Relaxed structures: AgInSe2

In AgInSe2, a fraction x of the Se atoms was replaced by Te. Every composition used one cell of 16 atoms with 8 of these sites, and the atoms and the lattice relaxed.

Ag4In4Te3Se5 (P1), relaxed in PBEsol (VASP):
16
Lattice="7.4767 0.0177 -0.001 0.0206 8.7545 0.0255 -0.001 0.0208 7.1769" pbc="T T T"
In 0.527 5.492 0.141
Te 3.103 1.193 0.907
Se 6.85 7.73 0.924
Se 6.936 3.263 0.954
Te 3.186 5.398 1
Ag 6.759 7.782 3.537
In 6.857 3.218 3.58
In 3.118 1.112 3.707
Ag 3.19 5.482 3.745
Se 0.601 1.069 4.482
Se 4.405 3.265 4.507
Te 0.566 5.544 4.517
Se 4.35 7.7 4.553
Ag 0.557 1.096 7.091
Ag 4.561 3.301 7.099
In 4.405 7.701 7.178

Ag4In4Te3Se5 (P1), relaxed in r2SCAN (VASP):
16
Lattice="7.5257 0.0211 -0.0015 0.0245 8.8698 0.038 -0.0014 0.0311 7.2499" pbc="T T T"
In 0.532 5.558 0.152
Te 3.144 1.186 0.936
Se 6.886 7.799 0.92
Se 6.997 3.34 0.995
Te 3.201 5.492 1.002
In 6.913 3.27 3.62
Ag 6.807 7.901 3.58
In 3.148 1.136 3.742
Ag 3.209 5.562 3.793
Se 0.627 1.12 4.51
Se 4.452 3.282 4.53
Te 0.545 5.6 4.593
Se 4.357 7.839 4.636
Ag 0.555 1.122 7.168
Ag 4.584 3.356 7.166
In 4.432 7.813 7.262

AgInTeSe (Pc), relaxed in HSE06 (VASP):
{"group": "Pc", "cell": {"a": 7.296, "b": 7.633, "c": 11.514, "beta": 128.93}, "sites": [["Ag", "2a", 0.6377, 0.1722, 0.6245], ["Ag", "2a", 0.8619, 0.3541, 0.3761], ["In", "2a", 0.1407, 0.1836, 0.1263], ["In", "2a", 0.3687, 0.3365, 0.874], ["Se", "2a", 0.0142, 0.3257, 0.8791], ["Se", "2a", 0.4907, 0.3423, 0.3707], ["Te", "2a", 0.2485, 0.1676, 0.62], ["Te", "2a", 0.7593, 0.1768, 0.1293]]}

AgInTeSe (Pc), relaxed in PBEsol (VASP):
{"group": "Pc", "cell": {"a": 7.217, "b": 7.562, "c": 11.376, "beta": 129.18}, "sites": [["Ag", "2a", 0.6372, 0.1734, 0.6244], ["Ag", "2a", 0.86, 0.3563, 0.3747], ["In", "2a", 0.1412, 0.1818, 0.1268], ["In", "2a", 0.3689, 0.3376, 0.8741], ["Se", "2a", 0.0052, 0.3285, 0.8745], ["Se", "2a", 0.5015, 0.3391, 0.3765], ["Te", "2a", 0.248, 0.1716, 0.6155], ["Te", "2a", 0.7597, 0.172, 0.1335]]}

AgInTeSe (Pc), relaxed in r2SCAN (VASP):
{"group": "Pc", "cell": {"a": 7.293, "b": 7.614, "c": 11.501, "beta": 129.02}, "sites": [["Ag", "2a", 0.6382, 0.1725, 0.6249], ["Ag", "2a", 0.8594, 0.3557, 0.3756], ["In", "2a", 0.1407, 0.1822, 0.1262], ["In", "2a", 0.3689, 0.3372, 0.8741], ["Se", "2a", 0.0121, 0.3262, 0.8777], ["Se", "2a", 0.4937, 0.3404, 0.3725], ["Te", "2a", 0.2486, 0.1702, 0.6181], ["Te", "2a", 0.76, 0.1759, 0.1309]]}

Ag2In2Te3Se (Pc), relaxed in PBEsol (VASP):
{"group": "Pc", "cell": {"a": 7.309, "b": 7.727, "c": 11.504, "beta": 129.11}, "sites": [["Ag", "2a", 0.6379, 0.1647, 0.6318], ["Ag", "2a", 0.8803, 0.3604, 0.3758], ["In", "2a", 0.1256, 0.1757, 0.1173], ["In", "2a", 0.3625, 0.3241, 0.8737], ["Se", "2a", 0.0007, 0.3237, 0.8719], ["Te", "2a", 0.2466, 0.169, 0.6156], ["Te", "2a", 0.5099, 0.3386, 0.3801], ["Te", "2a", 0.7581, 0.1717, 0.1338]]}

Ag2In2Te3Se (Pc), relaxed in r2SCAN (VASP):
{"group": "Pc", "cell": {"a": 7.386, "b": 7.798, "c": 11.628, "beta": 129.01}, "sites": [["Ag", "2a", 0.6372, 0.1647, 0.6319], ["Ag", "2a", 0.8788, 0.3612, 0.375], ["In", "2a", 0.1263, 0.1762, 0.1176], ["In", "2a", 0.363, 0.3231, 0.8738], ["Se", "2a", 0.0078, 0.3208, 0.8753], ["Te", "2a", 0.2457, 0.1673, 0.6177], ["Te", "2a", 0.5045, 0.3406, 0.3775], ["Te", "2a", 0.7583, 0.1737, 0.131]]}

AgInTe2 (Pna21), relaxed in HSE06 (VASP):
{"group": "Pna2_1", "cell": {"a": 7.898, "b": 9.203, "c": 7.531}, "sites": [["Ag", "4a", 0.0903, 0.1237, 0.0004], ["In", "4a", 0.0775, 0.626, 0.0038], ["Te", "4a", 0.077, 0.6276, 0.6295], ["Te", "4a", 0.0861, 0.1226, 0.6271]]}
